Relaxed structures: W2MoSi6

Hydrostatic pressure was applied to W2MoSi6. The atoms and the lattice relaxed at each pressure.

W2MoSi6 (C222), at 4 GPa, relaxed in PBEsol (VASP):
{"group": "C222", "cell": {"a": 4.55, "b": 7.888, "c": 6.559}, "sites": [["Mo", "2c", 0, 0.5, 0.5], ["Si", "4h", 0, 0.1631, 0.5], ["Si", "8l", 0.2466, 0.0818, 0.1674], ["W", "4k", 0.25, 0.25, 0.8331]]}

W2MoSi6 (C222), at 8 GPa, relaxed in PBEsol (VASP):
{"group": "C222", "cell": {"a": 4.525, "b": 7.844, "c": 6.529}, "sites": [["Mo", "2c", 0, 0.5, 0.5], ["Si", "4h", 0, 0.1631, 0.5], ["Si", "8l", 0.2465, 0.0817, 0.1674], ["W", "4k", 0.25, 0.25, 0.8331]]}

W2MoSi6 (C222), at 12 GPa, relaxed in PBEsol (VASP):
{"group": "C222", "cell": {"a": 4.501, "b": 7.804, "c": 6.5}, "sites": [["Mo", "2c", 0, 0.5, 0.5], ["Si", "4h", 0, 0.1631, 0.5], ["Si", "8l", 0.2464, 0.0817, 0.1675], ["W", "4k", 0.25, 0.25, 0.8331]]}

W2MoSi6 (C222), at 16 GPa, relaxed in PBEsol (VASP):
{"group": "C222", "cell": {"a": 4.48, "b": 7.767, "c": 6.473}, "sites": [["Mo", "2c", 0, 0.5, 0.5], ["Si", "4h", 0, 0.1631, 0.5], ["Si", "8l", 0.2463, 0.0817, 0.1675], ["W", "4k", 0.25, 0.25, 0.8331]]}
